Crystal record: Hf4N2AsSb (P-6m2)

This crystal was modelled from Ti4N2AsSb (P-6m2) by replacing Ti by Hf.

Method
The geometry is from r2SCAN (our DFT code, 500 eV cutoff) under symmetry constraints. Values from PBEsol (our DFT code) and the machine-learned potential SevenNet-l3i5 follow a separate relaxation.

Computing times, on virtual CPUs of a shared Intel Xeon server
Method | k-points | One run
r2SCAN (our DFT code) | 13×13×3 | 1.7 min on 1 CPU
PBEsol (our DFT code) | 13×13×3 | 65 s on 1 CPU
LAK (VASP) | 13×13×3 | not given
mBEEF (VASP) | 13×13×3 | not given
HSE03 (our DFT code) | 11×11×3 | 70 s on 8 CPUs
HSE06 (our DFT code) | 11×11×3 | 65 s on 8 CPUs
SevenNet-l3i5 | n/a | under 1 s on 1 CPU
One run is the wall time to compute the 8-atom cell from scratch, at fixed geometry with those k-points, plus any analysis of its bands, orbitals and charges, which differs between methods.

The resistivity is only the part that phonons cause in a perfect, ordered crystal, by the Boltzmann equation with harmonic phonons and no thermal expansion. In tests, half of 74 compounds measured 1.1 to 2 times r2SCAN's value, or 1.2 to 2.1 times PBEsol's, in part from their defects. A quarter measured more, carbides often several times as much, and a few about a third less than was computed. Spin-orbit coupling is left out, and can matter with Hf: in tests with Ta, W, Re, Ir and Pt, leaving it out put the resistivity 4 to 36% low. The mean over directions is the inverse of the mean conductivity, and is near a polycrystal's value.

Properties
Method | Formation energy (eV/atom) | Volume per atom (Å³) | Resistivity from phonons at 300 K (mean over directions), in μΩ cm | Bulk modulus (GPa)
r2SCAN | −1.243 | 16.03 | 43.5 | n/a
PBEsol | −1.251 | 15.67 | 30.3 | 180
SevenNet-l3i5 | −1.233 | 16.05 | n/a | 167

It has no band gap in r2SCAN, and the states at the Fermi level are mainly Hf d. It has none in HSE03 or HSE06 either.

Stability
At 0 K, r2SCAN finds no imaginary vibration in a supercell of 400 atoms.

Structure
The crystal is hexagonal (P-6m2). Its primitive cell in POSCAR format:
Hf4N2AsSb
1.0
3.4278 0 0
-1.7139 2.9685 0
0 0 12.5997
N Hf As Sb
2 4 1 1
Direct
0.6667 0.3333 0.2616
0.6667 0.3333 0.7385
0 0 0.3539
0 0 0.6461
0.3333 0.6667 0.1694
0.3333 0.6667 0.8306
0.3333 0.6667 0.5
0 0 0